Computed properties of AuAlPI (R3m)

This crystal was derived from AuAlPBr (R3m; itself made from MgS by substitution) by replacing Br by I.

Method
Structure relaxed by PBE+D3(BJ) in the program GPAW.

Computing times, on virtual CPUs of a shared server
Method | k-points | One run
PBE+D3(BJ) (GPAW) | 11×11×11 | 2.4 min on 4 CPUs
r2SCAN (VASP) | 11×11×11 | not given
One run is the wall time to compute the 4-atom cell from scratch, at fixed geometry with those k-points, plus any analysis of its bands, orbitals and charges, which differs between methods.

A machine-learned potential finds that this structure, once disturbed, distorts and gains at least 176 meV per atom. The density of states is a broadened average over interpolated bands, and can be 20% or more from the value at the Fermi level itself. The formation energy's elemental references include the I2 molecule and orthorhombic P. The Fermi velocity is from interpolated bands, which at times puts it 10 to 20% too low.

Structure
data_AuAlPI
_symmetry_space_group_name_H-M 'R3m'
_symmetry_Int_Tables_number 160
_cell_length_a 3.867
_cell_length_b 3.867
_cell_length_c 19.722
_cell_angle_alpha 90
_cell_angle_beta 90
_cell_angle_gamma 120
loop_
_atom_site_label
_atom_site_fract_x
_atom_site_fract_y
_atom_site_fract_z
Al1 0 0 0.9746
P1 0 0 0.2591
I1 0 0 0.7448
Au1 0 0 0.5216

Properties
Property | PBE+D3(BJ)
Formation energy (eV/atom) | −0.181
Volume per atom (Å³) | 21.28
Density of states at E_F (states/eV per atom) | 0.34
Mean Fermi velocity (10⁵ m/s) | 4.9

It has no band gap in PBE+D3(BJ), and the states at the Fermi level are mainly Au d, P p and I p.